Relaxed structures: RhPt2Zn

The outermost plane of Pt on both faces of a (100) film of RhPt2Zn was replaced by Ni, Pd or Ir. The film has 16 atoms in its cell. They relaxed, at the in-plane lattice that an earlier step gave it.

A (100) film of RhPt2Zn, about 8 Å thick ({110} on the underlying tetragonal axes), spin-polarized, relaxed in PBEsol:
16
Lattice="7.6712 0 0 0 3.8493 0 0 0 18.774" pbc="T T F"
Zn 0 1.925 6.485
Pt 1.988 0 6.578
Pt 5.684 0 6.578
Rh 3.836 1.925 6.602
Rh 0 0 8.375
Pt 1.904 1.925 8.435
Pt 5.768 1.925 8.435
Zn 3.836 0 8.461
Pt 1.932 0 10.338
Pt 5.739 0 10.338
Zn 0 1.925 10.313
Rh 3.836 1.925 10.399
Rh 0 0 12.172
Pt 1.848 1.925 12.196
Pt 5.823 1.925 12.196
Zn 3.836 0 12.289

A (100) film of RhPt2Zn, about 8 Å thick ({110} on the underlying tetragonal axes), spin-polarized, relaxed in r2SCAN (doubtful):
16
Lattice="7.6712 0 0 0 3.8493 0 0 0 18.774" pbc="T T F"
Pt 1.98 0 6.54
Pt 5.692 0 6.54
Zn 0 1.925 6.46
Rh 3.836 1.925 6.552
Rh 0 0 8.362
Zn 3.836 0 8.446
Pt 1.913 1.925 8.421
Pt 5.759 1.925 8.421
Zn 0 1.925 10.327
Pt 1.923 0 10.353
Pt 5.748 0 10.353
Rh 3.836 1.925 10.412
Rh 0 0 12.222
Pt 1.856 1.925 12.234
Pt 5.815 1.925 12.234
Zn 3.836 0 12.314

A (100) film of RhPt2Zn, about 8 Å thick ({110} on the underlying tetragonal axes), with Ni for the outermost Pt, relaxed in PBEsol:
16
Lattice="7.6712 0 0 0 3.8493 0 0 0 18.804" pbc="T T F"
Zn 0 1.925 6.626
Rh 3.836 1.925 6.724
Ni 2.084 0 6.8
Ni 5.587 0 6.8
Rh 0 0 8.327
Pt 1.891 1.925 8.427
Pt 5.78 1.925 8.427
Zn 3.836 0 8.532
Zn 0 1.925 10.272
Pt 1.945 0 10.377
Pt 5.727 0 10.377
Rh 3.836 1.925 10.477
Ni 1.751 1.925 12.004
Ni 5.92 1.925 12.004
Rh 0 0 12.08
Zn 3.836 0 12.178

A (100) film of RhPt2Zn, about 8 Å thick ({110} on the underlying tetragonal axes), with Ni for the outermost Pt, relaxed in r2SCAN:
16
Lattice="7.6712 0 0 0 3.8493 0 0 0 18.804" pbc="T T F"
Zn 0 1.925 6.607
Rh 3.836 1.925 6.681
Ni 2.094 0 6.774
Ni 5.577 0 6.774
Rh 0 0 8.298
Pt 1.902 1.925 8.412
Pt 5.769 1.925 8.412
Zn 3.836 0 8.531
Zn 0 1.925 10.273
Pt 1.933 0 10.392
Pt 5.738 0 10.392
Rh 3.836 1.925 10.506
Ni 1.741 1.925 12.03
Ni 5.93 1.925 12.03
Rh 0 0 12.123
Zn 3.836 0 12.197

A (100) film of RhPt2Zn, about 8 Å thick ({110} on the underlying tetragonal axes), with Pd for the outermost Pt, relaxed in PBEsol:
16
Lattice="7.6712 0 0 0 3.8493 0 0 0 18.804" pbc="T T F"
Pd 1.945 0 6.56
Pd 5.727 0 6.56
Zn 0 1.925 6.586
Rh 3.836 1.925 6.681
Rh 0 0 8.438
Zn 3.836 0 8.433
Pt 1.896 1.925 8.449
Pt 5.775 1.925 8.449
Pt 1.939 0 10.355
Pt 5.732 0 10.355
Zn 0 1.925 10.371
Rh 3.836 1.925 10.366
Rh 0 0 12.123
Zn 3.836 0 12.218
Pd 1.891 1.925 12.244
Pd 5.78 1.925 12.244

A (100) film of RhPt2Zn, about 8 Å thick ({110} on the underlying tetragonal axes), with Pd for the outermost Pt, relaxed in r2SCAN:
16
Lattice="7.6712 0 0 0 3.8493 0 0 0 18.804" pbc="T T F"
Pd 1.919 0 6.509
Pd 5.752 0 6.509
Zn 0 1.925 6.569
Rh 3.836 1.925 6.64
Rh 0 0 8.437
Zn 3.836 0 8.405
Pt 1.912 1.925 8.437
Pt 5.759 1.925 8.437
Pt 1.924 0 10.367
Pt 5.747 0 10.367
Zn 0 1.925 10.399
Rh 3.836 1.925 10.367
Rh 0 0 12.164
Zn 3.836 0 12.235
Pd 1.917 1.925 12.295
Pd 5.755 1.925 12.295

A (100) film of RhPt2Zn, about 8 Å thick ({110} on the underlying tetragonal axes), with Ir for the outermost Pt, relaxed in PBEsol:
16
Lattice="7.6712 0 0 0 3.8493 0 0 0 18.804" pbc="T T F"
Zn 0 1.925 6.445
Ir 2.064 0 6.634
Ir 5.607 0 6.634
Rh 3.836 1.925 6.635
Rh 0 0 8.275
Pt 1.906 1.925 8.422
Pt 5.765 1.925 8.422
Zn 3.836 0 8.566
Zn 0 1.925 10.238
Pt 1.929 0 10.382
Pt 5.742 0 10.382
Rh 3.836 1.925 10.529
Rh 0 0 12.169
Ir 1.772 1.925 12.17
Ir 5.9 1.925 12.17
Zn 3.836 0 12.359

A (100) film of RhPt2Zn, about 8 Å thick ({110} on the underlying tetragonal axes), with Ir for the outermost Pt, relaxed in r2SCAN:
16
Lattice="7.6712 0 0 0 3.8493 0 0 0 18.804" pbc="T T F"
Zn 0 1.925 6.412
Ir 2.059 0 6.602
Ir 5.612 0 6.602
Rh 3.836 1.925 6.605
Rh 0 0 8.252
Pt 1.909 1.925 8.412
Pt 5.762 1.925 8.412
Zn 3.836 0 8.556
Zn 0 1.925 10.248
Pt 1.927 0 10.392
Pt 5.745 0 10.392
Rh 3.836 1.925 10.552
Rh 0 0 12.199
Ir 1.777 1.925 12.202
Ir 5.895 1.925 12.202
Zn 3.836 0 12.392
